Hexagonal MgSc4C2S from first principles

The starting structure is a calculated one from the Open Quantum Materials Database.

How was it computed?
PBEsol: plane-wave DFT, gave the structure
PET-OMat-S: machine-learned potential, relaxed for itself

Computing times, on virtual CPUs of a shared AMD EPYC server
Method | k-points | One run
PBEsol | 12×12×3 | 26 s on 1 CPU
r2SCAN | 12×12×3 | 39 s on 1 CPU
HSE06 | 10×10×3 | 69 s on 4 CPUs
PET-OMat-S | n/a | under 1 s on 1 CPU
One run is the wall time to compute the 8-atom cell from scratch, at fixed geometry with those k-points, plus any analysis of its bands, orbitals and charges, which differs between methods.

PBEsol: This metal's shear constants change too much with the k-mesh or smearing to give. The formation energy's elemental references include diamond-cubic C and the S8 molecule. The resistivity is only the part that phonons cause in a perfect, ordered crystal, by the Boltzmann equation with harmonic phonons and no thermal expansion. In tests, half of 74 compounds measured 1.1 to 2 times r2SCAN's value, or 1.2 to 2.1 times PBEsol's, in part from their defects. A quarter measured more, carbides often several times as much, and a few about a third less than was computed. The mean over directions is the inverse of the mean conductivity, and is near a polycrystal's value.

Where are the atoms?
The crystal is hexagonal, P-6m2 (No. 187), with a = 3.357 Å, c = 14.049 Å. Its sites are C 2h (1/3, 2/3, 0.2861); Mg 1e (2/3, 1/3, 0); S 1b (0, 0, 1/2); Sc 2i (2/3, 1/3, 0.3767), 2g (0, 0, 0.2046).

What does the calculation predict?
Method | Formation energy (eV/atom) | Volume per atom (Å³) | Resistivity from phonons at 300 K (mean over directions), in μΩ cm | Bulk modulus (GPa)
PBEsol | −0.895 | 17.14 | 37.1 | 82
PET-OMat-S | −0.860 | 17.63 | n/a | 72

It has no band gap in PBEsol, and the states at the Fermi level are mainly Sc d. It has none in HSE06 either.

What is known of its stability?
At 0 K, PBEsol finds no imaginary vibration in a supercell of 400 atoms, though r2SCAN in a DFT program finds an imaginary vibration in a supercell of 256 atoms, which may only come from too few k-points.